NbTiGe (P-62m)

NbTiGe was modelled from ZrTiGe (P-62m) by replacing Zr by Nb.

We optimised the atoms and lattice with plane-wave r2SCAN in our DFT code, keeping the symmetry. We then ran the hybrid HSE06 (our DFT code) on the result. For comparison we relaxed it with PBEsol (our DFT code) and the machine-learned potential MACE-MPA-0.

Computing times, on virtual CPUs of a shared AMD EPYC server
Method | k-points | One run
r2SCAN (our DFT code) | 6×6×9 | 88 s on 1 CPU
PBEsol (our DFT code) | 6×6×9 | 55 s on 1 CPU
r2SCAN+rVV10 (VASP) | 6×6×9 | not given
TM (VASP) | 6×6×9 | not given
HSE06 (our DFT code) | 6×6×9 | 78 s on 8 CPUs
HISS (our DFT code) | 6×6×9 | 77 s on 8 CPUs
MACE-MPA-0 | n/a | under 1 s on 1 CPU
One run is the wall time to compute the 9-atom cell from scratch, at fixed geometry with those k-points, plus any analysis of its bands, orbitals and charges, which differs between methods.

HSE06 tends to make a metal's bands too wide and its moments too large, so a GGA is often nearer to measurement. The density of states is a broadened average over interpolated bands, and can be 20% or more from the value at the Fermi level itself. A review of the runs doubts the density of states, as the average over energy may be far from the value at the Fermi level itself, and can even change the other way.

Property | r2SCAN | HSE06 | PBEsol | MACE-MPA-0
Formation energy (eV/atom) | −0.629 | n/a | −0.625 | −0.594
Volume per atom (Å³) | 16.45 | n/a | 16.08 | 16.26
Bulk modulus (GPa) | n/a | n/a | 173 | 184
Density of states at E_F (states/eV per atom) | 0.68 | 0.42 | 0.76 | n/a
Shear modulus (GPa) | n/a | n/a | 84 | 96
Debye temperature from elasticity (K) | n/a | n/a | 445 | 477
Highest phonon at Γ (cm⁻¹) | n/a | n/a | 346 | 314

It has no band gap in r2SCAN, and the states at the Fermi level are mainly Ti d and Nb d. It has none in HSE06 or HISS either.

At 0 K, r2SCAN finds no imaginary vibration in a supercell of 144 atoms.

{"space_group": "P-62m (No. 189)", "abc_angstrom": [6.889, 6.889, 3.602], "angles": [90, 90, 120], "sites": [["Ti", "3g", 0, 0.2548, 0.5], ["Ge", "1a", 0, 0, 0], ["Ge", "2d", 0.3333, 0.6667, 0.5], ["Nb", "3f", 0, 0.5846, 0]]}